Computed properties of MnSiCl6 (R3)

This crystal was modelled from MnGeCl6 (R3; itself made from FeCl3 by substitution) by replacing Ge by Si.

We optimised the atoms and lattice with plane-wave rev-vdW-DF2 in VASP, keeping the symmetry.

Computing times, on virtual CPUs of a shared server
Method | k-points | One run
rev-vdW-DF2 (VASP) | 8×8×8 | 2.7 min on 8 CPUs
One run is the wall time to compute the 8-atom cell from scratch, at fixed geometry with those k-points, plus any analysis of its bands, orbitals and charges, which differs between methods.

The formation energy's elemental references include antiferromagnetic fcc Mn. The spins were started parallel, and another order may lie lower.

The crystal is trigonal, R3 (No. 146, hexagonal axes), with a = 6.093 Å, c = 16.976 Å. Its sites are Cl 9b (0.0312, 0.6574, 0.0774), 9b (0.2979, 0.0005, 0.2564); Mn 3a (0, 0, 0.6648); Si 3a (0, 0, 0.3337). Mn has 6 Cl at 2.50 Å; Si has 6 Cl at 2.24 Å.

Property | rev-vdW-DF2
Band gap (eV) | 1.60
Formation energy (eV/atom) | −1.168
Spin moment per atom (μB) | 0.63
Volume per atom (Å³) | 22.74

In rev-vdW-DF2 the valence edge is mainly Mn d and Cl p; the conduction edge is mainly Mn d. Local-orbital LDA in the program SIESTA disagrees on the volume per atom, giving 20.92 Å³.